Crystal record: CaAl2ZrO6 (P4/mmm)

CaAl2ZrO6 was built from SrAl2HfO6 (P4/mmm; itself made from LaAlO3 by substitution) by replacing Hf by Zr, then replacing Sr by Ca.

Structure relaxed by PBEsol in the program Quantum ESPRESSO. Also run on that structure: G0W0@PBE (VASP) and SCAN (GPAW). Relaxed separately: the machine-learned potential SevenNet-0.

Computing times, on virtual CPUs of a shared server
Method | k-points | One run
PBEsol (Quantum ESPRESSO) | 6×6×3 | not given
SCAN (GPAW) | 6×6×3 | 3.1 min on 2 CPUs
HSE06@PBE (GPAW) | 4×4×2 | 2.8 min on 2 CPUs
G0W0@PBE (VASP) | 3×3×2 | not given
SevenNet-0 | n/a | under 1 s on 1 CPU
One run is the wall time to compute the 10-atom cell from scratch, at fixed geometry with those k-points, plus any analysis of its bands, orbitals and charges, which differs between methods.

A machine-learned potential finds that this structure, once disturbed, distorts and gains at least 215 meV per atom. The G0W0@PBE k-mesh misses a band edge, which was reached by a step of 0.21 eV along the PBEsol bands.

The crystal is tetragonal (P4/mmm). Its primitive cell in POSCAR format:
CaAl2ZrO6
1.0
3.6333 0 0
0 3.6333 0
0 0 7.325
O Al Ca Zr
6 2 1 1
Direct
0.5 0 0.7216
0 0.5 0.7216
0 0 0
0.5 0 0.2784
0 0.5 0.2784
0 0 0.5
0 0 0.7495
0 0 0.2505
0.5 0.5 0
0.5 0.5 0.5

Al has 6 O at 1.83 Å.

Property | Method and value
Band gap (eV) | PBEsol gives 1.78, G0W0@PBE gives 3.20, SCAN gives 2.21
Formation energy (eV/atom) | PBEsol gives −3.032, SevenNet-0 gives −2.928
Volume per atom (Å³) | PBEsol gives 9.67, SevenNet-0 gives 10.06
Bulk modulus (GPa) | SevenNet-0 gives 200
Harmonic-mean electron mass (m_e) | PBEsol gives 0.588
Harmonic-mean hole mass (m_e) | PBEsol gives 0.77
Highest TO phonon at Γ (cm⁻¹) | PBEsol gives 841, SevenNet-0 gives 835

In PBEsol the gap is indirect.

At 0 K, PBEsol finds it unstable, with imaginary vibration at the zone centre (down to 239i cm⁻¹).